Relaxed structures: V2MoCr

Films of V2MoCr with (110) faces were cut to different thicknesses. Each has the bulk's composition, and bare surfaces. The in-plane lattice was held at the bulk's, and all atoms relaxed.

V2MoCr (Fm-3m), relaxed in r2SCAN+rVV10:
{"group": "Fm-3m", "cell": {"a": 5.949}, "sites": [["Cr", "4b", 0, 0, 0.5], ["Mo", "4a", 0, 0, 0], ["V", "8c", 0.25, 0.25, 0.25]]}

The (110) surface of V2MoCr (Fm-3m), 6.3 Å film, relaxed in r2SCAN:
12
Lattice="4.2165 0 0 0 5.963 0 0 0 17.1888" pbc="T T F"
V 0 1.479 6.545
Mo 2.108 2.982 6.46
V 0 4.484 6.545
Cr 2.108 0 6.577
Mo 0 0 8.594
V 2.108 1.507 8.594
Cr 0 2.982 8.594
V 2.108 4.456 8.594
Cr 2.108 0 10.612
V 0 1.479 10.644
V 0 4.484 10.644
Mo 2.108 2.982 10.728

The (110) surface of V2MoCr (Fm-3m), 6.3 Å film, relaxed in PBEsol:
12
Lattice="4.1888 0 0 0 5.9239 0 0 0 17.1888" pbc="T T F"
Mo 2.094 2.962 6.486
Cr 2.094 0 6.592
V 0 1.47 6.559
V 0 4.454 6.559
Mo 0 0 8.594
V 2.094 1.495 8.594
Cr 0 2.962 8.594
V 2.094 4.429 8.594
Cr 2.094 0 10.597
V 0 1.47 10.63
V 0 4.454 10.63
Mo 2.094 2.962 10.702

The (110) surface of V2MoCr (Fm-3m), 6.3 Å film, relaxed in r2SCAN+rVV10:
12
Lattice="4.2065 0 0 0 5.9488 0 0 0 17.1888" pbc="T T F"
V 0 1.475 6.545
Mo 2.103 2.974 6.46
V 0 4.474 6.545
Cr 2.103 0 6.576
Mo 0 0 8.594
V 2.103 1.504 8.594
Cr 0 2.974 8.594
V 2.103 4.445 8.594
Cr 2.103 0 10.613
V 0 1.475 10.644
V 0 4.474 10.644
Mo 2.103 2.974 10.728

The (110) surface of V2MoCr (Fm-3m), 8.4 Å film, relaxed in r2SCAN:
16
Lattice="4.2165 0 0 0 5.963 0 0 0 19.2832" pbc="T T F"
Mo 2.108 2.982 6.454
Cr 2.108 0 6.599
V 0 1.482 6.576
V 0 4.481 6.576
Cr 0 2.982 8.538
Mo 0 0 8.612
V 2.108 1.495 8.57
V 2.108 4.468 8.57
Cr 2.108 0 10.745
V 0 1.487 10.714
Mo 2.108 2.982 10.671
V 0 4.476 10.714
V 2.108 1.499 12.707
Cr 0 2.982 12.684
V 2.108 4.464 12.707
Mo 0 0 12.829

The (110) surface of V2MoCr (Fm-3m), 8.4 Å film, relaxed in PBEsol:
16
Lattice="4.1888 0 0 0 5.9239 0 0 0 19.2832" pbc="T T F"
Mo 2.094 2.962 6.488
Cr 2.094 0 6.624
V 0 1.472 6.591
V 0 4.452 6.591
Cr 0 2.962 8.545
Mo 0 0 8.618
V 2.094 1.485 8.578
V 2.094 4.439 8.578
Cr 2.094 0 10.738
V 0 1.477 10.705
Mo 2.094 2.962 10.665
V 0 4.447 10.705
V 2.094 1.49 12.692
Cr 0 2.962 12.66
V 2.094 4.434 12.692
Mo 0 0 12.795

The (110) surface of V2MoCr (Fm-3m), 8.4 Å film, relaxed in r2SCAN+rVV10:
16
Lattice="4.2065 0 0 0 5.9488 0 0 0 19.2832" pbc="T T F"
Mo 2.103 2.974 6.455
Cr 2.103 0 6.599
V 0 1.477 6.576
V 0 4.472 6.576
Cr 0 2.974 8.541
Mo 0 0 8.614
V 2.103 1.492 8.572
V 2.103 4.457 8.572
Cr 2.103 0 10.742
V 0 1.483 10.711
Mo 2.103 2.974 10.669
V 0 4.466 10.711
V 2.103 1.497 12.708
Cr 0 2.974 12.684
V 2.103 4.452 12.708
Mo 0 0 12.828

The (110) surface of V2MoCr (Fm-3m), 10.5 Å film, relaxed in r2SCAN:
20
Lattice="4.2165 0 0 0 5.963 0 0 0 21.3776" pbc="T T F"
Mo 2.108 2.982 6.453
Cr 2.108 0 6.573
V 0 1.48 6.56
V 0 4.483 6.56
Cr 0 2.982 8.545
Mo 0 0 8.589
V 2.108 1.499 8.574
V 2.108 4.464 8.574
Cr 2.108 0 10.689
V 0 1.493 10.689
Mo 2.108 2.982 10.689
V 0 4.47 10.689
Mo 0 0 12.788
V 2.108 1.499 12.803
Cr 0 2.982 12.833
V 2.108 4.464 12.803
Cr 2.108 0 14.804
V 0 1.48 14.817
V 0 4.483 14.817
Mo 2.108 2.982 14.925

The (110) surface of V2MoCr (Fm-3m), 10.5 Å film, relaxed in PBEsol:
20
Lattice="4.1888 0 0 0 5.9239 0 0 0 21.3776" pbc="T T F"
Mo 2.094 2.962 6.492
Cr 2.094 0 6.606
V 0 1.47 6.581
V 0 4.454 6.581
Mo 0 0 8.604
V 2.094 1.489 8.59
Cr 0 2.962 8.56
V 2.094 4.435 8.59
Cr 2.094 0 10.689
V 0 1.483 10.689
Mo 2.094 2.962 10.689
V 0 4.44 10.689
Mo 0 0 12.773
V 2.094 1.489 12.788
Cr 0 2.962 12.818
V 2.094 4.435 12.788
Cr 2.094 0 14.771
V 0 1.47 14.796
V 0 4.454 14.796
Mo 2.094 2.962 14.885

The (110) surface of V2MoCr (Fm-3m), 10.5 Å film, relaxed in r2SCAN+rVV10:
20
Lattice="4.2065 0 0 0 5.9488 0 0 0 21.3776" pbc="T T F"
Mo 2.103 2.974 6.457
Cr 2.103 0 6.576
V 0 1.475 6.562
V 0 4.474 6.562
Cr 0 2.974 8.549
Mo 0 0 8.594
V 2.103 1.496 8.579
V 2.103 4.453 8.579
Cr 2.103 0 10.689
V 0 1.49 10.689
Mo 2.103 2.974 10.689
V 0 4.459 10.689
Mo 0 0 12.784
V 2.103 1.496 12.799
Cr 0 2.974 12.828
V 2.103 4.453 12.799
Cr 2.103 0 14.802
V 0 1.475 14.815
V 0 4.474 14.815
Mo 2.103 2.974 14.92

The (110) surface of V2MoCr (Fm-3m), 12.6 Å film, relaxed in r2SCAN:
24
Lattice="4.2165 0 0 0 5.963 0 0 0 23.472" pbc="T T F"
Mo 2.108 2.982 6.441
Cr 2.108 0 6.57
V 0 1.485 6.56
V 0 4.478 6.56
Cr 0 2.982 8.526
Mo 0 0 8.59
V 2.108 1.499 8.565
V 2.108 4.464 8.565
Cr 2.108 0 10.695
V 0 1.493 10.694
Mo 2.108 2.982 10.674
V 0 4.47 10.694
Mo 0 0 12.798
V 2.108 1.489 12.778
Cr 0 2.982 12.777
V 2.108 4.475 12.778
Cr 2.108 0 14.946
V 0 1.483 14.907
Mo 2.108 2.982 14.882
V 0 4.48 14.907
V 2.108 1.496 16.912
Cr 0 2.982 16.902
V 2.108 4.467 16.912
Mo 0 0 17.031

The (110) surface of V2MoCr (Fm-3m), 12.6 Å film, relaxed in PBEsol:
24
Lattice="4.1888 0 0 0 5.9239 0 0 0 23.472" pbc="T T F"
Mo 2.094 2.962 6.48
Cr 2.094 0 6.608
V 0 1.471 6.584
V 0 4.453 6.584
Cr 0 2.962 8.546
Mo 0 0 8.611
V 2.094 1.489 8.584
V 2.094 4.435 8.584
Cr 2.094 0 10.701
V 0 1.483 10.7
Mo 2.094 2.962 10.68
V 0 4.441 10.7
Mo 0 0 12.792
V 2.094 1.479 12.772
Cr 0 2.962 12.771
V 2.094 4.445 12.772
Cr 2.094 0 14.926
V 0 1.473 14.888
Mo 2.094 2.962 14.861
V 0 4.451 14.888
V 2.094 1.491 16.888
Cr 0 2.962 16.864
V 2.094 4.433 16.888
Mo 0 0 16.992

The (110) surface of V2MoCr (Fm-3m), 12.6 Å film, relaxed in r2SCAN+rVV10:
24
Lattice="4.2065 0 0 0 5.9488 0 0 0 23.472" pbc="T T F"
Mo 2.103 2.974 6.449
Cr 2.103 0 6.577
V 0 1.48 6.564
V 0 4.469 6.564
Cr 0 2.974 8.534
Mo 0 0 8.597
V 2.103 1.496 8.572
V 2.103 4.453 8.572
Cr 2.103 0 10.697
V 0 1.489 10.696
Mo 2.103 2.974 10.677
V 0 4.459 10.696
Mo 0 0 12.796
V 2.103 1.485 12.776
Cr 0 2.974 12.775
V 2.103 4.464 12.776
Cr 2.103 0 14.938
V 0 1.479 14.9
Mo 2.103 2.974 14.875
V 0 4.47 14.9
V 2.103 1.495 16.908
Cr 0 2.974 16.895
V 2.103 4.454 16.908
Mo 0 0 17.023
